Relaxed structures: NaLiTa2S4

In NaLiTa2S4, every Ta atom was replaced by V or Nb. Each began in the structure of NaLiTa2S4, and the atoms and the lattice relaxed within its symmetry.

NaLiTa2S4 (P-3m1), relaxed in PBEsol (GPAW):
{"group": "P-3m1", "cell": {"a": 3.34, "c": 13.559}, "sites": [["Li", "1b", 0, 0, 0.5], ["Na", "1a", 0, 0, 0], ["S", "2d", "1/3", "2/3", 0.1483], ["S", "2d", "1/3", "2/3", 0.3782], ["Ta", "2c", 0, 0, 0.2631]]}

NaLiTa2S4 (P-3m1), relaxed in rVV10 (our DFT code):
{"group": "P-3m1", "cell": {"a": 3.401, "c": 13.611}, "sites": [["Li", "1b", 0, 0, 0.5], ["Na", "1a", 0, 0, 0], ["S", "2d", "1/3", "2/3", 0.1465], ["S", "2d", "1/3", "2/3", 0.3798], ["Ta", "2c", 0, 0, 0.2629]]}

NaLiTa2S4 (P-3m1), relaxed in r2SCAN+D3(BJ) (our DFT code):
{"group": "P-3m1", "cell": {"a": 3.35, "c": 13.417}, "sites": [["Li", "1b", 0, 0, 0.5], ["Na", "1a", 0, 0, 0], ["S", "2d", "1/3", "2/3", 0.1466], ["S", "2d", "1/3", "2/3", 0.3795], ["Ta", "2c", 0, 0, 0.2629]]}

NaLiTa2S4 (P-3m1), relaxed in TM (VASP):
{"group": "P-3m1", "cell": {"a": 3.338, "c": 13.515}, "sites": [["Li", "1b", 0, 0, 0.5], ["Na", "1a", 0, 0, 0], ["S", "2d", "1/3", "2/3", 0.1471], ["S", "2d", "1/3", "2/3", 0.3803], ["Ta", "2c", 0, 0, 0.2635]]}

NaLiV2S4 (P-3m1), relaxed in PBEsol (GPAW):
{"group": "P-3m1", "cell": {"a": 3.232, "c": 13.31}, "sites": [["Li", "1b", 0, 0, 0.5], ["Na", "1a", 0, 0, 0], ["S", "2d", "1/3", "2/3", 0.1547], ["S", "2d", "1/3", "2/3", 0.3724], ["V", "2c", 0, 0, 0.2633]]}

NaLiV2S4 (P-3m1), relaxed in r2SCAN (our DFT code):
{"group": "P-3m1", "cell": {"a": 3.273, "c": 13.268}, "sites": [["Li", "1b", 0, 0, 0.5], ["Na", "1a", 0, 0, 0], ["S", "2d", "1/3", "2/3", 0.1537], ["S", "2d", "1/3", "2/3", 0.3725], ["V", "2c", 0, 0, 0.263]]}

NaLiV2S4 (P-3m1), relaxed in rVV10 (our DFT code):
{"group": "P-3m1", "cell": {"a": 3.305, "c": 13.33}, "sites": [["Li", "1b", 0, 0, 0.5], ["Na", "1a", 0, 0, 0], ["S", "2d", "1/3", "2/3", 0.1531], ["S", "2d", "1/3", "2/3", 0.374], ["V", "2c", 0, 0, 0.2634]]}

NaLiV2S4 (P-3m1), relaxed in r2SCAN+D3(BJ) (our DFT code):
{"group": "P-3m1", "cell": {"a": 3.249, "c": 13.137}, "sites": [["Li", "1b", 0, 0, 0.5], ["Na", "1a", 0, 0, 0], ["S", "2d", "1/3", "2/3", 0.1532], ["S", "2d", "1/3", "2/3", 0.3739], ["V", "2c", 0, 0, 0.2634]]}

NaLiV2S4 (P-3m1), relaxed in TM (VASP):
{"group": "P-3m1", "cell": {"a": 3.245, "c": 13.239}, "sites": [["Li", "1b", 0, 0, 0.5], ["Na", "1a", 0, 0, 0], ["S", "2d", "1/3", "2/3", 0.1547], ["S", "2d", "1/3", "2/3", 0.3756], ["V", "2c", 0, 0, 0.2652]]}

NaLiNb2S4 (P-3m1), relaxed in PBEsol (GPAW):
{"group": "P-3m1", "cell": {"a": 3.352, "c": 13.511}, "sites": [["Li", "1b", 0, 0, 0.5], ["Na", "1a", 0, 0, 0], ["Nb", "2c", 0, 0, 0.2631], ["S", "2d", "1/3", "2/3", 0.1484], ["S", "2d", "1/3", "2/3", 0.3781]]}

NaLiNb2S4 (P-3m1), relaxed in r2SCAN (our DFT code):
{"group": "P-3m1", "cell": {"a": 3.394, "c": 13.521}, "sites": [["Li", "1b", 0, 0, 0.5], ["Na", "1a", 0, 0, 0], ["Nb", "2c", 0, 0, 0.2625], ["S", "2d", "1/3", "2/3", 0.1471], ["S", "2d", "1/3", "2/3", 0.3782]]}

NaLiNb2S4 (P-3m1), relaxed in rVV10 (our DFT code):
{"group": "P-3m1", "cell": {"a": 3.424, "c": 13.57}, "sites": [["Li", "1b", 0, 0, 0.5], ["Na", "1a", 0, 0, 0], ["Nb", "2c", 0, 0, 0.2629], ["S", "2d", "1/3", "2/3", 0.1463], ["S", "2d", "1/3", "2/3", 0.3798]]}

NaLiNb2S4 (P-3m1), relaxed in r2SCAN+D3(BJ) (our DFT code):
{"group": "P-3m1", "cell": {"a": 3.373, "c": 13.385}, "sites": [["Li", "1b", 0, 0, 0.5], ["Na", "1a", 0, 0, 0], ["Nb", "2c", 0, 0, 0.2629], ["S", "2d", "1/3", "2/3", 0.1463], ["S", "2d", "1/3", "2/3", 0.3797]]}

NaLiNb2S4 (P-3m1), relaxed in TM (VASP):
{"group": "P-3m1", "cell": {"a": 3.359, "c": 13.473}, "sites": [["Li", "1b", 0, 0, 0.5], ["Na", "1a", 0, 0, 0], ["Nb", "2c", 0, 0, 0.2634], ["S", "2d", "1/3", "2/3", 0.1469], ["S", "2d", "1/3", "2/3", 0.3804]]}

NaLiV2S4 (P-3m1), held on the lattice of NaLiTa2S4, relaxed in HSE06 (our DFT code):
{"group": "P-3m1", "cell": {"a": 3.352, "c": 13.562}, "sites": [["Li", "1b", 0, 0, 0.5], ["Na", "1a", 0, 0, 0], ["S", "2d", "1/3", "2/3", 0.1574], ["S", "2d", "1/3", "2/3", 0.369], ["V", "2c", 0, 0, 0.263]]}

NaLiV2S4 (P-3m1), held on the lattice of NaLiTa2S4, relaxed in PBEsol (GPAW):
{"group": "P-3m1", "cell": {"a": 3.34, "c": 13.559}, "sites": [["Li", "1b", 0, 0, 0.5], ["Na", "1a", 0, 0, 0], ["S", "2d", "1/3", "2/3", 0.157], ["S", "2d", "1/3", "2/3", 0.3695], ["V", "2c", 0, 0, 0.2631]]}

NaLiV2S4 (P-3m1), held on the lattice of NaLiTa2S4, relaxed in r2SCAN (our DFT code):
{"group": "P-3m1", "cell": {"a": 3.37, "c": 13.552}, "sites": [["Li", "1b", 0, 0, 0.5], ["Na", "1a", 0, 0, 0], ["S", "2d", "1/3", "2/3", 0.1556], ["S", "2d", "1/3", "2/3", 0.3695], ["V", "2c", 0, 0, 0.2624]]}

NaLiV2S4 (P-3m1), held on the lattice of NaLiTa2S4, relaxed in rVV10 (our DFT code):
{"group": "P-3m1", "cell": {"a": 3.401, "c": 13.613}, "sites": [["Li", "1b", 0, 0, 0.5], ["Na", "1a", 0, 0, 0], ["S", "2d", "1/3", "2/3", 0.1551], ["S", "2d", "1/3", "2/3", 0.3711], ["V", "2c", 0, 0, 0.2629]]}

NaLiV2S4 (P-3m1), held on the lattice of NaLiTa2S4, relaxed in r2SCAN+D3(BJ) (our DFT code):
{"group": "P-3m1", "cell": {"a": 3.35, "c": 13.417}, "sites": [["Li", "1b", 0, 0, 0.5], ["Na", "1a", 0, 0, 0], ["S", "2d", "1/3", "2/3", 0.1551], ["S", "2d", "1/3", "2/3", 0.3709], ["V", "2c", 0, 0, 0.2629]]}

NaLiV2S4 (P-3m1), held on the lattice of NaLiTa2S4, relaxed in TM (VASP):
{"group": "P-3m1", "cell": {"a": 3.338, "c": 13.514}, "sites": [["Li", "1b", 0, 0, 0.5], ["Na", "1a", 0, 0, 0], ["S", "2d", "1/3", "2/3", 0.1556], ["S", "2d", "1/3", "2/3", 0.3716], ["V", "2c", 0, 0, 0.2634]]}
